Pb2CdSeTe2 (I4/mmm)

The starting structure is that of PbTe (Fm-3m), with 1/3 of the Te replaced by Se and 1/3 of the Pb replaced by Cd in one ordered arrangement.

We optimised the atoms and lattice with plane-wave r2SCAN in our DFT code, keeping the symmetry. We then ran the hybrid HSE06 (our DFT code) on the result. For comparison we relaxed it with PBEsol (our DFT code) and the machine-learned potential PET-OMat-S.

Computing times, on virtual CPUs of a shared AMD EPYC server
Method | k-points | One run
r2SCAN (our DFT code) | 8×8×8 | 62 s on 1 CPU
r2SCAN (VASP) | 8×8×8 | not given
PBEsol (our DFT code) | 8×8×8 | 43 s on 1 CPU
LAK (VASP) | 8×8×8 | not given
OFR2 (VASP) | 8×8×8 | not given
HISS (our DFT code) | 4×4×4 | 59 s on 2 CPUs
HSE06 (our DFT code) | 8×8×8 | 52 s on 12 CPUs
PET-OMat-S | n/a | under 1 s on 1 CPU
One run is the wall time to compute the 6-atom cell from scratch, at fixed geometry with those k-points, plus any analysis of its bands, orbitals and charges, which differs between methods.

A machine-learned potential finds that this structure, once disturbed, distorts and gains at least 38 meV per atom. Spin-orbit coupling is left out of the properties listed below, though the crystal holds Pb and Te. The density of states is a broadened average over interpolated bands, and can be 20% or more from the value at the Fermi level itself.

{"space_group": "I4/mmm (No. 139)", "abc_angstrom": [4.552, 4.552, 18.385], "angles": [90, 90, 90], "sites": [["Se", "2a", 0, 0, 0], ["Cd", "2b", 0, 0, 0.5], ["Te", "4e", 0, 0, 0.3444], ["Pb", "4e", 0, 0, 0.1557]]}

Property | Method and value
Band gap (eV) | r2SCAN gives 0.09, HSE06 gives 0.29, PBEsol gives 0.00
Formation energy (eV/atom) | r2SCAN gives −0.494, PBEsol gives −0.342, PET-OMat-S gives −0.388
Volume per atom (Å³) | r2SCAN gives 31.74, PBEsol gives 30.29, PET-OMat-S gives 32.38
Bulk modulus (GPa) | PET-OMat-S gives 34
Density of states at E_F (states/eV per atom) | PBEsol gives 0.13
Highest phonon at Γ (cm⁻¹) | PBEsol gives 160, PET-OMat-S gives 156

At 0 K, PBEsol finds it unstable, with imaginary vibration at the zone centre (down to 72i cm⁻¹).